Relaxed structures: NbVW2

A uniaxial stress strained NbVW2 along [010]. Positive strain is tensile. Indices refer to the conventional cell of the ordered crystal (P2/m). The atoms and the rest of the lattice relaxed, so that the only stress is the imposed one.

NbVW2 (P2/m), -2.4% uniaxial strain along [010], relaxed in PBE:
{"group": "P2/m", "cell": {"a": 2.782, "b": 4.36, "c": 5.28, "beta": 99.49}, "sites": [["Nb", "1g", 0.5, 0, 0.5], ["V", "1a", 0, 0, 0], ["W", "2n", 0.2481, 0.5, 0.7566]]}

NbVW2 (P2/m), -1.2% uniaxial strain along [010], relaxed in PBE:
{"group": "P2/m", "cell": {"a": 2.769, "b": 4.413, "c": 5.26, "beta": 99.6}, "sites": [["Nb", "1g", 0.5, 0, 0.5], ["V", "1a", 0, 0, 0], ["W", "2n", 0.2483, 0.5, 0.756]]}

NbVW2 (P2/m), +1.2% uniaxial strain along [010], relaxed in PBE:
{"group": "P2/m", "cell": {"a": 2.743, "b": 4.52, "c": 5.226, "beta": 99.92}, "sites": [["Nb", "1g", 0.5, 0, 0.5], ["V", "1a", 0, 0, 0], ["W", "2n", 0.2485, 0.5, 0.7551]]}

NbVW2 (P2/m), +2.4% uniaxial strain along [010], relaxed in PBE:
{"group": "P2/m", "cell": {"a": 2.73, "b": 4.574, "c": 5.211, "beta": 100.07}, "sites": [["Nb", "1g", 0.5, 0, 0.5], ["V", "1a", 0, 0, 0], ["W", "2n", 0.2486, 0.5, 0.7546]]}

NbVW2 (P2/m), +2.4% uniaxial strain along [010], other dimensions held, relaxed in PBE:
{"group": "P2/m", "cell": {"a": 2.756, "b": 4.574, "c": 5.242, "beta": 99.75}, "sites": [["Nb", "1g", 0.5, 0, 0.5], ["V", "1a", 0, 0, 0], ["W", "2n", 0.2485, 0.5, 0.7549]]}
